Relaxed structures: MnN2Se2

In MnN2Se2, every N atom was replaced by P or As. Each began in the structure of MnN2Se2, and the atoms and the lattice relaxed within its symmetry.

MnN2Se2 (P-3m1), spin-polarized, relaxed in rev-vdW-DF2 (VASP):
{"group": "P-3m1", "cell": {"a": 3.421, "c": 10.14}, "sites": [["Mn", "1a", 0, 0, 0], ["N", "2c", 0, 0, 0.4452], ["Se", "2d", "1/3", "2/3", 0.8565]]}

MnN2Se2 (P-3m1), spin-polarized, relaxed in r2SCAN+rVV10 (VASP):
{"group": "P-3m1", "cell": {"a": 3.531, "c": 9.949}, "sites": [["Mn", "1a", 0, 0, 0], ["N", "2c", 0, 0, 0.4443], ["Se", "2d", "1/3", "2/3", 0.1412]]}

MnN2Se2 (P-3m1), spin-polarized, relaxed in vdW-DF-cx (SIESTA):
{"group": "P-3m1", "cell": {"a": 3.451, "c": 10.157}, "sites": [["Mn", "1a", 0, 0, 0], ["N", "2c", 0, 0, 0.4441], ["Se", "2d", "1/3", "2/3", 0.8559]]}

MnP2Se2 (P-3m1), spin-polarized, unstable to distortion according to a learned potential, relaxed in r2SCAN+rVV10 (VASP) (doubtful):
{"group": "P-3m1", "cell": {"a": 3.293, "c": 11.41}, "sites": [["Mn", "1a", 0, 0, 0], ["P", "2c", 0, 0, 0.411], ["Se", "2d", "1/3", "2/3", 0.1334]]}

MnP2Se2 (P-3m1), spin-polarized, unstable to distortion according to a learned potential, relaxed in vdW-DF-cx (SIESTA):
{"group": "P-3m1", "cell": {"a": 3.12, "c": 11.641}, "sites": [["Mn", "1a", 0, 0, 0], ["P", "2c", 0, 0, 0.4067], ["Se", "2d", "1/3", "2/3", 0.139]]}

MnAs2Se2 (P-3m1), spin-polarized, unstable to distortion according to a learned potential, relaxed in vdW-DF-cx (SIESTA):
{"group": "P-3m1", "cell": {"a": 3.192, "c": 11.936}, "sites": [["As", "2c", 0, 0, 0.3962], ["Mn", "1a", 0, 0, 0], ["Se", "2d", "1/3", "2/3", 0.8675]]}
